Relaxed structures: CdCr2Se4

One point defect at a time was put into CdCr2Se4: Cr vacancy; Cd-on-Cr antisite; Cd vacancy. The perfect cell has 28 atoms. Its lattice was held, and the atoms relaxed.

CdCr2Se4 (Fd-3m), spin-polarized, relaxed in r2SCAN (VASP):
{"group": "Fd-3m", "origin": 2, "cell": {"a": 10.811}, "sites": [["Cd", "8b", 0.125, 0.125, 0.625], ["Cr", "16c", 0, 0, 0], ["Se", "32e", 0.0148, 0.0148, 0.2352]]}

A neutral Cr vacancy in CdCr2Se4 (Fd-3m), 28-atom cell, spin-polarized, relaxed in r2SCAN (VASP):
{"group": "P2/m", "cell": {"a": 7.645, "b": 7.645, "c": 10.811, "beta": 90.0}, "sites": [["Cd", "2m", 0.2592, 0, 0.8776], ["Cd", "2n", 0.2458, 0.5, 0.6237], ["Cr", "1b", 0, 0.5, 0], ["Cr", "1c", 0, 0, 0.5], ["Cr", "1e", 0.5, 0.5, 0], ["Cr", "4o", 0.2502, 0.2469, 0.2524], ["Se", "2m", 0.025, 0, 0.2635], ["Se", "2m", 0.4639, 0, 0.2606], ["Se", "2n", 0.0301, 0.5, 0.2331], ["Se", "2n", 0.4712, 0.5, 0.2373], ["Se", "4o", 0.2365, 0.225, 0.4806], ["Se", "4o", 0.2498, 0.2808, 0.0151]]}

A neutral Cd-on-Cr antisite in CdCr2Se4 (Fd-3m), 28-atom cell, spin-polarized, relaxed in r2SCAN (VASP):
{"group": "P2/m", "cell": {"a": 7.645, "b": 7.645, "c": 10.811, "beta": 90.0}, "sites": [["Cd", "1g", 0.5, 0, 0.5], ["Cd", "2m", 0.2545, 0, 0.8788], ["Cd", "2n", 0.2524, 0.5, 0.6267], ["Cr", "1b", 0, 0.5, 0], ["Cr", "1c", 0, 0, 0.5], ["Cr", "1e", 0.5, 0.5, 0], ["Cr", "4o", 0.2428, 0.2508, 0.2462], ["Se", "2m", 0.0224, 0, 0.2635], ["Se", "2m", 0.4573, 0, 0.2456], ["Se", "2n", 0.0241, 0.5, 0.232], ["Se", "2n", 0.4662, 0.5, 0.235], ["Se", "4o", 0.2322, 0.2328, 0.479], ["Se", "4o", 0.2482, 0.2822, 0.0128]]}

A neutral Cd vacancy in CdCr2Se4 (Fd-3m), 28-atom cell, spin-polarized, relaxed in r2SCAN (VASP):
{"group": "P-4m2", "cell": {"a": 7.645, "c": 10.811}, "sites": [["Cd", "1b", 0.5, 0.5, 0], ["Cd", "2g", 0, 0.5, 0.2518], ["Cr", "4j", 0, 0.2495, 0.8696], ["Cr", "4k", 0.2406, 0.5, 0.6234], ["Se", "4j", 0, 0.2209, 0.1101], ["Se", "4j", 0, 0.2727, 0.6351], ["Se", "4k", 0.22, 0.5, 0.8583], ["Se", "4k", 0.2806, 0.5, 0.3897]]}

A neutral Cd vacancy in CdCr2Se4 (Fd-3m), 28-atom cell, spin-polarized, relaxed in PBEsol (Quantum ESPRESSO):
{"group": "P-4m2", "cell": {"a": 7.554, "c": 10.683}, "sites": [["Cd", "1b", 0.5, 0.5, 0], ["Cd", "2g", 0, 0.5, 0.2524], ["Cr", "4j", 0, 0.2489, 0.8687], ["Cr", "4k", 0.2361, 0.5, 0.6224], ["Se", "4j", 0, 0.2199, 0.1085], ["Se", "4j", 0, 0.2702, 0.6344], ["Se", "4k", 0.2179, 0.5, 0.8572], ["Se", "4k", 0.2837, 0.5, 0.3898]]}
